Relaxed structures: CuAgIn2S4

One point defect at a time was put into CuAgIn2S4: Ag vacancy; In-on-Cu antisite; In vacancy. The perfect cell has 32 atoms. Its lattice was held, and the atoms relaxed.

CuAgIn2S4 (P-4m2), relaxed in PBEsol:
{"group": "P-4m2", "cell": {"a": 3.95, "c": 11.416}, "sites": [["Ag", "1a", 0, 0, 0], ["Cu", "1d", 0, 0, 0.5], ["In", "2f", 0.5, 0.5, 0.2649], ["S", "2g", 0, 0.5, 0.134], ["S", "2g", 0, 0.5, 0.602]]}

A neutral Ag vacancy in CuAgIn2S4 (P-4m2), 32-atom cell, relaxed in PBEsol:
{"group": "I-4m2", "cell": {"a": 7.899, "c": 22.832}, "sites": [["Ag", "2a", 0, 0, 0], ["Ag", "4f", 0, 0.5, 0.5073], ["Cu", "2c", 0, 0.5, 0.25], ["Cu", "2d", 0, 0.5, 0.75], ["Cu", "4e", 0, 0, 0.2496], ["In", "16j", 0.2448, 0.2493, 0.6297], ["S", "8i", 0, 0.2312, 0.5639], ["S", "8i", 0, 0.2499, 0.3014], ["S", "8i", 0, 0.2505, 0.8024], ["S", "8i", 0, 0.2546, 0.066]]}

A neutral In-on-Cu antisite in CuAgIn2S4 (P-4m2), 32-atom cell, relaxed in PBEsol:
32
Lattice="0 7.8994 0 -7.8994 0 0 3.9497 3.9497 11.4158" pbc="T T T"
Ag -0.014 3.952 0.174
Ag -3.963 7.908 0.163
S -3.963 2.096 1.433
S -3.963 5.818 1.432
S -0.014 1.911 1.546
S -0.014 5.993 1.546
In -5.896 2.059 2.949
In -2.031 2.059 2.949
In -5.896 5.851 2.949
In -2.031 5.851 2.949
S -5.621 7.905 4.391
S -2.306 7.905 4.391
S -5.933 3.955 4.563
S -1.993 3.955 4.563
In -0.014 7.904 5.537
Cu -3.963 3.955 5.692
Cu -0.014 3.954 5.66
Cu -3.963 7.904 5.94
S -3.963 5.88 6.909
S -3.963 9.928 6.909
S -0.014 5.792 7.006
S -0.014 10.015 7.006
In -2.046 5.906 8.491
In 2.019 5.906 8.491
In -2.046 9.903 8.491
In 2.019 9.903 8.491
S -2.095 7.904 9.928
S 2.068 7.904 9.928
S -1.938 3.955 9.987
S 1.91 3.955 9.987
Ag -0.014 7.907 11.186
Ag -3.963 3.953 11.363

A neutral In vacancy in CuAgIn2S4 (P-4m2), 32-atom cell, relaxed in PBEsol:
{"group": "Imm2", "cell": {"a": 7.899, "b": 7.899, "c": 22.832}, "sites": [["Ag", "8e", 0.2234, 0.2456, 0.2559], ["Cu", "8e", 0.2491, 0.2414, 0.9959], ["In", "2a", 0, 0, 0.1169], ["In", "2a", 0, 0, 0.3749], ["In", "2a", 0, 0, 0.6186], ["In", "2a", 0, 0, 0.8851], ["In", "2b", 0, 0.5, 0.1181], ["In", "2b", 0, 0.5, 0.6173], ["In", "2b", 0, 0.5, 0.8798], ["S", "4c", 0.2412, 0.5, 0.4449], ["S", "4c", 0.2491, 0.5, 0.1844], ["S", "4c", 0.2492, 0, 0.1836], ["S", "4c", 0.2493, 0, 0.447], ["S", "4d", 0, 0.2479, 0.8135], ["S", "4d", 0, 0.2491, 0.5498], ["S", "4d", 0, 0.2504, 0.0491], ["S", "4d", 0, 0.2762, 0.3274]]}
